MgCu2GeO4 (I-4)

This crystal was modelled from MgAg2GeO4 (I-4) by replacing Ag by Cu.

How was it computed?
r2SCAN: meta-GGA DFT (VASP), gave the structure
PBEsol: plane-wave DFT (Quantum ESPRESSO), relaxed for itself
SevenNet-0: machine-learned potential, relaxed for itself
LDA: plane-wave DFT (VASP), relaxed for itself

Computing times, on virtual CPUs of a shared AMD EPYC server
Method | k-points | One run
r2SCAN (VASP) | 10×10×10 | not given
r2SCAN (GPAW) | 10×10×10 | 7.1 min on 8 CPUs
PBEsol (Quantum ESPRESSO) | 10×10×10 | not given
LDA (VASP) | 10×10×10 | not given
rSCAN (VASP) | 10×10×10 | not given
TASK (VASP) | 10×10×10 | not given
SevenNet-0 | n/a | under 1 s on 1 CPU
One run is the wall time to compute the 8-atom cell from scratch, at fixed geometry with those k-points, plus any analysis of its bands, orbitals and charges, which differs between methods.

A machine-learned potential finds that this structure, once disturbed, distorts and gains at least 11 meV per atom.

Where are the atoms?
data_MgCu2GeO4
_symmetry_space_group_name_H-M 'I-4'
_symmetry_Int_Tables_number 82
_cell_length_a 4.603
_cell_length_b 4.603
_cell_length_c 8.933
_cell_angle_alpha 90
_cell_angle_beta 90
_cell_angle_gamma 90
loop_
_atom_site_label
_atom_site_fract_x
_atom_site_fract_y
_atom_site_fract_z
O1 0.206 0.2669 0.3666
Mg1 0 0 0.5
Ge1 0 0.5 0.25
Cu1 0 0 0
Cu2 0.5 0 0.25

Mg has 4 O at 1.96 Å; Cu has 4 O at 2.10 Å; Ge has 4 O at 1.77 Å.

What does the calculation predict?
Method | Formation energy (eV/atom) | Volume per atom (Å³)
r2SCAN | −1.520 | 11.83
PBEsol | −1.366 | 11.70
SevenNet-0 | −1.362 | 12.24
LDA | −1.604 | 11.40

It has no band gap in r2SCAN.

What is known of its stability?
At 0 K, SevenNet-0 finds it unstable, with imaginary vibration at the zone centre (down to 61i cm⁻¹).